Relaxed structures: ThSbTe

In ThSbTe, one Th atom in 8 was replaced by Y, Ba or La. All runs used one cell of 24 atoms, in which the atoms and the lattice relaxed.

Y substituting for Th in ThSbTe (P4/nmm), 1 in 8, relaxed in r2SCAN:
{"group": "I4mm", "cell": {"a": 8.866, "c": 18.364}, "sites": [["Sb", "8d", 0, 0.2482, 0.7492], ["Sb", "8d", 0, 0.2503, 0.2499], ["Te", "2a", 0, 0, 0.4371], ["Te", "2a", 0, 0, 0.9355], ["Te", "4b", 0, 0.5, 0.4352], ["Te", "8c", 0.2486, 0.2486, 0.5647], ["Th", "2a", 0, 0, 0.118], ["Th", "4b", 0, 0.5, 0.1185], ["Th", "8c", 0.2499, 0.2499, 0.3819], ["Y", "2a", 0, 0, 0.6192]]}

Y substituting for Th in ThSbTe (P4/nmm), 1 in 8, relaxed in PBEsol:
{"group": "I4mm", "cell": {"a": 8.724, "c": 18.116}, "sites": [["Sb", "8d", 0, 0.2488, 0.7492], ["Sb", "8d", 0, 0.2498, 0.2498], ["Te", "2a", 0, 0, 0.4371], ["Te", "2a", 0, 0, 0.9347], ["Te", "4b", 0, 0.5, 0.4344], ["Te", "8c", 0.2479, 0.2479, 0.5654], ["Th", "2a", 0, 0, 0.116], ["Th", "4b", 0, 0.5, 0.1167], ["Th", "8c", 0.25, 0.25, 0.3836], ["Y", "2a", 0, 0, 0.6181]]}

Ba substituting for Th in ThSbTe (P4/nmm), 1 in 8, relaxed in r2SCAN:
{"group": "I4mm", "cell": {"a": 8.921, "c": 18.608}, "sites": [["Ba", "2a", 0, 0, 0.6099], ["Sb", "8d", 0, 0.253, 0.2513], ["Sb", "8d", 0, 0.2536, 0.7527], ["Te", "2a", 0, 0, 0.4266], ["Te", "2a", 0, 0, 0.9334], ["Te", "4b", 0, 0.5, 0.4372], ["Te", "8c", 0.24, 0.24, 0.0633], ["Th", "2a", 0, 0, 0.1189], ["Th", "4b", 0, 0.5, 0.1188], ["Th", "8c", 0.2494, 0.2494, 0.8825]]}

Ba substituting for Th in ThSbTe (P4/nmm), 1 in 8, relaxed in PBEsol:
{"group": "I4mm", "cell": {"a": 8.783, "c": 18.319}, "sites": [["Ba", "2a", 0, 0, 0.609], ["Sb", "8d", 0, 0.2522, 0.2515], ["Sb", "8d", 0, 0.2532, 0.7521], ["Te", "2a", 0, 0, 0.4255], ["Te", "2a", 0, 0, 0.9334], ["Te", "4b", 0, 0.5, 0.4362], ["Te", "8c", 0.2407, 0.2407, 0.064], ["Th", "2a", 0, 0, 0.1179], ["Th", "4b", 0, 0.5, 0.117], ["Th", "8c", 0.2493, 0.2493, 0.8844]]}

La substituting for Th in ThSbTe (P4/nmm), 1 in 8, relaxed in r2SCAN:
{"group": "I4mm", "cell": {"a": 8.899, "c": 18.443}, "sites": [["La", "2a", 0, 0, 0.6158], ["Sb", "8d", 0, 0.2505, 0.7508], ["Sb", "8d", 0, 0.2508, 0.2503], ["Te", "2a", 0, 0, 0.4327], ["Te", "2a", 0, 0, 0.9345], ["Te", "4b", 0, 0.5, 0.4359], ["Te", "8c", 0.2467, 0.2467, 0.0642], ["Th", "2a", 0, 0, 0.1186], ["Th", "4b", 0, 0.5, 0.1189], ["Th", "8c", 0.2499, 0.2499, 0.8819]]}

La substituting for Th in ThSbTe (P4/nmm), 1 in 8, relaxed in PBEsol:
{"group": "I4mm", "cell": {"a": 8.755, "c": 18.184}, "sites": [["La", "2a", 0, 0, 0.6145], ["Sb", "8d", 0, 0.2504, 0.2503], ["Sb", "8d", 0, 0.2505, 0.7506], ["Te", "2a", 0, 0, 0.432], ["Te", "2a", 0, 0, 0.9341], ["Te", "4b", 0, 0.5, 0.435], ["Te", "8c", 0.2472, 0.2472, 0.0649], ["Th", "2a", 0, 0, 0.1169], ["Th", "4b", 0, 0.5, 0.117], ["Th", "8c", 0.2499, 0.2499, 0.8838]]}
